Relaxed structures: Co2FeNi6

In Co2FeNi6, a fraction x of the Fe atoms was replaced by Pt. Every composition used one cell of 18 atoms with 2 of these sites, and the atoms and the lattice relaxed.

Co2FeNi6 (P-1), spin-polarized, relaxed in PBEsol:
{"group": "P-1", "cell": {"a": 3.455, "b": 4.273, "c": 7.347, "alpha": 73.68, "beta": 76.4, "gamma": 66.17}, "sites": [["Co", "2i", 0.3324, 0.1103, 0.2248], ["Fe", "1a", 0, 0, 0], ["Ni", "2i", 0.0013, 0.6667, 0.3307], ["Ni", "2i", 0.3331, 0.4442, 0.8896], ["Ni", "2i", 0.3332, 0.7795, 0.5541]]}

Co2FeNi6 (P-1), spin-polarized, relaxed in r2SCAN:
{"group": "P-1", "cell": {"a": 3.495, "b": 4.315, "c": 7.345, "alpha": 74.13, "beta": 76.26, "gamma": 66.12}, "sites": [["Co", "2i", 0.3308, 0.1137, 0.2248], ["Fe", "1a", 0, 0, 0], ["Ni", "2i", 0.0012, 0.6644, 0.3333], ["Ni", "2i", 0.3324, 0.7803, 0.5548], ["Ni", "2i", 0.3343, 0.4426, 0.8888]]}

Co4FePtNi12 (P-1), spin-polarized, relaxed in r2SCAN:
{"group": "P-1", "cell": {"a": 4.335, "b": 6.587, "c": 7.467, "alpha": 71.95, "beta": 84.91, "gamma": 76.64}, "sites": [["Co", "2i", 0.1111, 0.7743, 0.7714], ["Co", "2i", 0.3955, 0.7157, 0.2305], ["Fe", "1e", 0.5, 0.5, 0], ["Ni", "2i", 0.0551, 0.3946, 0.8862], ["Ni", "2i", 0.1694, 0.1685, 0.6624], ["Ni", "2i", 0.2233, 0.5567, 0.5541], ["Ni", "2i", 0.2751, 0.9439, 0.4463], ["Ni", "2i", 0.3334, 0.3335, 0.3359], ["Ni", "2i", 0.4407, 0.118, 0.1148], ["Pt", "1a", 0, 0, 0]]}

Co2PtNi6 (started in C2/m), spin-polarized, relaxed in r2SCAN:
{"group": "P-1", "cell": {"a": 3.517, "b": 4.36, "c": 7.549, "alpha": 73.51, "beta": 76.55, "gamma": 66.24}, "sites": [["Co", "2i", 0.3253, 0.1155, 0.234], ["Ni", "2i", 0.0008, 0.3374, 0.6611], ["Ni", "2i", 0.3329, 0.7821, 0.552], ["Ni", "2i", 0.3338, 0.4523, 0.8802], ["Pt", "1a", 0, 0, 0]]}
